Computed properties of In2GaAlSe6 (P-6m2)

In2GaAlSe6 was built from In2GaAlO6 (P-6m2; itself made from InGaO3 by substitution) by replacing O by Se.

Structure relaxed by PBE in the program VASP. Relaxed separately: the machine-learned potential MACE-MPA-0, r2SCAN (our DFT code) and PBEsol (Quantum ESPRESSO).

Computing times, on virtual CPUs of a shared Intel Xeon (Granite Rapids) server
Method | k-points | One run
PBE (VASP) | 7×7×2 | not given
PBEsol (Quantum ESPRESSO) | 7×7×2 | 3.8 min on 4 CPUs
r2SCAN (our DFT code) | 7×7×2 | not given
MACE-MPA-0 | n/a | under 1 s on 1 CPU
One run is the wall time to compute the 10-atom cell from scratch, at fixed geometry with those k-points, plus any analysis of its bands, orbitals and charges, which differs between methods.

A machine-learned potential finds that this structure, once disturbed, distorts and gains at least 132 meV per atom.

The crystal is hexagonal (P-6m2). Its primitive cell in extended XYZ format, in Å:
10
Lattice="2.1178 3.6682 0 -4.2356 0 0 0 0 16.3851" pbc="T T T"
Se 0 2.445 2.608
Se -2.118 1.223 10.889
Se -2.118 1.223 5.496
Se 0 2.445 13.777
Se 0 0 0
Se 0 0 8.193
Al 0 2.445 0
Ga -2.118 1.223 8.193
In 0 0 4.064
In 0 0 12.321

Al has 5 Se at 2.45 to 2.61 Å; In has 6 Se at 2.83 to 2.85 Å; Ga has 5 Se at 2.45 to 2.70 Å.

Method | Formation energy (eV/atom) | Volume per atom (Å³) | Bulk modulus (GPa) | Highest TO phonon at Γ (cm⁻¹)
PBE | −0.464 | 25.46 | n/a | n/a
MACE-MPA-0 | −0.491 | 25.25 | 58 | 311
r2SCAN | −0.613 | 24.59 | 67 | 356
PBEsol | −0.456 | 24.30 | n/a | n/a

It has no band gap in PBE.

At 0 K, r2SCAN finds it unstable, with imaginary vibration at the zone centre (down to 116i cm⁻¹).